Ti3W3SiGe2 (P-62m)

This crystal was modelled from TiCoSi (P-62m) by replacing 66.7% of the Si by Ge in an ordered pattern, then rearranging the Ge and Si atoms into a pattern of space group P-62m, then replacing Co by W.

The geometry is from PBE (VASP, 500 eV cutoff) under symmetry constraints. Values from the machine-learned potential PET-OMat-S and r2SCAN (our DFT code) follow a separate relaxation.

Computing times, on virtual CPUs of a shared Intel Xeon (Granite Rapids) server
Method | k-points | One run
PBE (VASP) | 6×6×9 | not given
r2SCAN (our DFT code) | 6×6×9 | 59 s on 1 CPU
PET-OMat-S | n/a | under 1 s on 1 CPU
One run is the wall time to compute the 9-atom cell from scratch, at fixed geometry with those k-points, plus any analysis of its bands, orbitals and charges, which differs between methods.

The cell's proportions changed by 28% as it relaxed. The density of states is a broadened average over interpolated bands, and can be 20% or more from the value at the Fermi level itself.

Property | Method and value
Formation energy (eV/atom) | PBE gives −0.384, PET-OMat-S gives −0.420, r2SCAN gives −0.416
Volume per atom (Å³) | PBE gives 15.64, PET-OMat-S gives 15.59, r2SCAN gives 15.40
Bulk modulus (GPa) | PET-OMat-S gives 190
Density of states at E_F (states/eV per atom) | PBE gives 0.89, r2SCAN gives 0.77

It has no band gap in PBE, and the states at the Fermi level are mainly W d and Ti d.

At 0 K, PET-OMat-S finds no imaginary vibration in a supercell of 36 atoms.

The crystal is hexagonal (P-62m). Its primitive cell in POSCAR format:
Ti3W3SiGe2
1.0
7.0382 0 0
-3.5191 6.0953 0
0 0 3.2809
Ge Si Ti W
2 1 3 3
Direct
0.6667 0.3333 0
0.3333 0.6667 0
0 0 0.5
0.6176 0.6176 0.5
0.3824 0 0.5
0 0.3824 0.5
0.7403 0 0
0.2597 0.2597 0
0 0.7403 0